Relaxed structures: Ti4Co4SbAs3

In Ti4Co4SbAs3, one Ti atom in 8 (site 1 of 2) was replaced by Sc, Nb or Ta. All runs used one cell of 24 atoms, in which the atoms and the lattice relaxed.

Ti4Co4SbAs3 (P-43m), relaxed in r2SCAN:
{"group": "P-43m", "cell": {"a": 5.643}, "sites": [["As", "3c", 0, 0.5, 0.5], ["Co", "4e", 0.2549, 0.2549, 0.2549], ["Sb", "1a", 0, 0, 0], ["Ti", "1b", 0.5, 0.5, 0.5], ["Ti", "3d", 0, 0, 0.5]]}

Sc substituting for Ti (site 1 of 2) in Ti4Co4SbAs3 (P-43m), 1 in 8, relaxed in r2SCAN:
{"group": "I-4m2", "cell": {"a": 8.014, "c": 11.357}, "sites": [["As", "2c", 0, 0.5, 0.25], ["As", "2d", 0, 0.5, 0.75], ["As", "8g", 0.2485, 0.2485, 0.5], ["Co", "8i", 0, 0.255, 0.6223], ["Co", "8i", 0, 0.2619, 0.1266], ["Sb", "4e", 0, 0, 0.2514], ["Sc", "2a", 0, 0, 0], ["Ti", "2b", 0, 0, 0.5], ["Ti", "4f", 0, 0.5, 0.5002], ["Ti", "8h", 0.2498, 0.2502, 0.25]]}

Sc substituting for Ti (site 1 of 2) in Ti4Co4SbAs3 (P-43m), 1 in 8, relaxed in PBE:
{"group": "I-4m2", "cell": {"a": 8.072, "c": 11.439}, "sites": [["As", "2c", 0, 0.5, 0.25], ["As", "2d", 0, 0.5, 0.75], ["As", "8g", 0.2485, 0.2485, 0.5], ["Co", "8i", 0, 0.2552, 0.6223], ["Co", "8i", 0, 0.2618, 0.1264], ["Sb", "4e", 0, 0, 0.2514], ["Sc", "2a", 0, 0, 0], ["Ti", "2b", 0, 0, 0.5], ["Ti", "4f", 0, 0.5, 0.5003], ["Ti", "8h", 0.25, 0.25, 0.25]]}

Nb substituting for Ti (site 1 of 2) in Ti4Co4SbAs3 (P-43m), 1 in 8, relaxed in r2SCAN:
{"group": "I-4m2", "cell": {"a": 7.996, "c": 11.331}, "sites": [["As", "2c", 0, 0.5, 0.25], ["As", "2d", 0, 0.5, 0.75], ["As", "8g", 0.2479, 0.2479, 0.5], ["Co", "8i", 0, 0.254, 0.1222], ["Co", "8i", 0, 0.2559, 0.6221], ["Nb", "2a", 0, 0, 0], ["Sb", "4e", 0, 0, 0.2527], ["Ti", "2b", 0, 0, 0.5], ["Ti", "4f", 0, 0.5, 0.5001], ["Ti", "8h", 0.2494, 0.2506, 0.75]]}

Nb substituting for Ti (site 1 of 2) in Ti4Co4SbAs3 (P-43m), 1 in 8, relaxed in PBE:
{"group": "I-4m2", "cell": {"a": 8.052, "c": 11.412}, "sites": [["As", "2c", 0, 0.5, 0.25], ["As", "2d", 0, 0.5, 0.75], ["As", "8g", 0.2481, 0.2481, 0.5], ["Co", "8i", 0, 0.2542, 0.1221], ["Co", "8i", 0, 0.2561, 0.622], ["Nb", "2a", 0, 0, 0], ["Sb", "4e", 0, 0, 0.2526], ["Ti", "2b", 0, 0, 0.5], ["Ti", "4f", 0, 0.5, 0.5], ["Ti", "8h", 0.2494, 0.2506, 0.75]]}

Ta substituting for Ti (site 1 of 2) in Ti4Co4SbAs3 (P-43m), 1 in 8, relaxed in r2SCAN:
{"group": "I-4m2", "cell": {"a": 7.994, "c": 11.333}, "sites": [["As", "2c", 0, 0.5, 0.25], ["As", "2d", 0, 0.5, 0.75], ["As", "8g", 0.2484, 0.2484, 0.5], ["Co", "8i", 0, 0.2535, 0.122], ["Co", "8i", 0, 0.256, 0.6221], ["Sb", "4e", 0, 0, 0.2526], ["Ta", "2a", 0, 0, 0], ["Ti", "2b", 0, 0, 0.5], ["Ti", "4f", 0, 0.5, 0.5001], ["Ti", "8h", 0.2494, 0.2506, 0.75]]}

Ta substituting for Ti (site 1 of 2) in Ti4Co4SbAs3 (P-43m), 1 in 8, relaxed in PBE:
{"group": "I-4m2", "cell": {"a": 8.051, "c": 11.417}, "sites": [["As", "2c", 0, 0.5, 0.25], ["As", "2d", 0, 0.5, 0.75], ["As", "8g", 0.2483, 0.2483, 0.5], ["Co", "8i", 0, 0.2538, 0.122], ["Co", "8i", 0, 0.2562, 0.622], ["Sb", "4e", 0, 0, 0.2527], ["Ta", "2a", 0, 0, 0], ["Ti", "2b", 0, 0, 0.5], ["Ti", "4f", 0, 0.5, 0.5], ["Ti", "8h", 0.2493, 0.2507, 0.75]]}
